Relaxed structures: Cu2HgSnSe4

In Cu2HgSnSe4, a fraction x of the Cu atoms was replaced by Ag. Every composition used one cell of 8 atoms with 2 of these sites, and the atoms and the lattice relaxed.

Cu2HgSnSe4 (I-42m), relaxed in SG4 (VASP):
{"group": "I-42m", "cell": {"a": 5.823, "c": 11.387}, "sites": [["Cu", "4d", 0, 0.5, 0.25], ["Hg", "2a", 0, 0, 0], ["Se", "8i", 0.2443, 0.2443, 0.6435], ["Sn", "2b", 0, 0, 0.5]]}

Cu2HgSnSe4 (I-42m), relaxed in HSE12 (our DFT code):
{"group": "I-42m", "cell": {"a": 5.87, "c": 11.514}, "sites": [["Cu", "4d", 0, 0.5, 0.25], ["Hg", "2a", 0, 0, 0], ["Se", "8i", 0.2411, 0.2411, 0.6373], ["Sn", "2b", 0, 0, 0.5]]}

Cu2HgSnSe4 (I-42m), relaxed in LDA (CP2K):
{"group": "I-42m", "cell": {"a": 5.768, "c": 11.347}, "sites": [["Cu", "4d", 0, 0.5, 0.25], ["Hg", "2a", 0, 0, 0], ["Se", "8i", 0.2441, 0.2441, 0.6427], ["Sn", "2b", 0, 0, 0.5]]}

CuAgHgSnSe4 (I-4), relaxed in SG4 (VASP):
{"group": "I-4", "cell": {"a": 5.962, "c": 11.552}, "sites": [["Ag", "2d", 0, 0.5, 0.75], ["Cu", "2c", 0, 0.5, 0.25], ["Hg", "2a", 0, 0, 0], ["Se", "8g", 0.2278, 0.7418, 0.3639], ["Sn", "2b", 0, 0, 0.5]]}

CuAgHgSnSe4 (I-4), relaxed in HSE06 (our DFT code):
{"group": "I-4", "cell": {"a": 5.99, "c": 11.82}, "sites": [["Ag", "2d", 0, 0.5, 0.75], ["Cu", "2c", 0, 0.5, 0.25], ["Hg", "2a", 0, 0, 0], ["Se", "8g", 0.2256, 0.7448, 0.3691], ["Sn", "2b", 0, 0, 0.5]]}

CuAgHgSnSe4 (I-4), relaxed in HSE12 (our DFT code):
{"group": "I-4", "cell": {"a": 5.975, "c": 11.831}, "sites": [["Ag", "2d", 0, 0.5, 0.75], ["Cu", "2c", 0, 0.5, 0.25], ["Hg", "2a", 0, 0, 0], ["Se", "8g", 0.2256, 0.7452, 0.3699], ["Sn", "2b", 0, 0, 0.5]]}

CuAgHgSnSe4 (I-4), relaxed in LDA (CP2K):
{"group": "I-4", "cell": {"a": 5.9, "c": 11.507}, "sites": [["Ag", "2d", 0, 0.5, 0.75], ["Cu", "2c", 0, 0.5, 0.25], ["Hg", "2a", 0, 0, 0], ["Se", "8g", 0.228, 0.742, 0.3644], ["Sn", "2b", 0, 0, 0.5]]}

Ag2HgSnSe4 (I-42m), relaxed in r2SCAN (our DFT code):
{"group": "I-42m", "cell": {"a": 6.037, "c": 12.378}, "sites": [["Ag", "4d", 0, 0.5, 0.25], ["Hg", "2a", 0, 0, 0], ["Se", "8i", 0.2404, 0.2404, 0.6248], ["Sn", "2b", 0, 0, 0.5]]}

Ag2HgSnSe4 (I-42m), relaxed in SG4 (VASP):
{"group": "I-42m", "cell": {"a": 6.006, "c": 12.141}, "sites": [["Ag", "4d", 0, 0.5, 0.25], ["Hg", "2a", 0, 0, 0], ["Se", "8i", 0.2422, 0.2422, 0.6275], ["Sn", "2b", 0, 0, 0.5]]}

Ag2HgSnSe4 (I-42m), relaxed in HSE06 (our DFT code):
{"group": "I-42m", "cell": {"a": 6.026, "c": 12.491}, "sites": [["Ag", "4d", 0, 0.5, 0.25], ["Hg", "2a", 0, 0, 0], ["Se", "8i", 0.2398, 0.2398, 0.6226], ["Sn", "2b", 0, 0, 0.5]]}

Ag2HgSnSe4 (I-42m), relaxed in LDA (CP2K):
{"group": "I-42m", "cell": {"a": 5.955, "c": 12.011}, "sites": [["Ag", "4d", 0, 0.5, 0.25], ["Hg", "2a", 0, 0, 0], ["Se", "8i", 0.2423, 0.2423, 0.6277], ["Sn", "2b", 0, 0, 0.5]]}
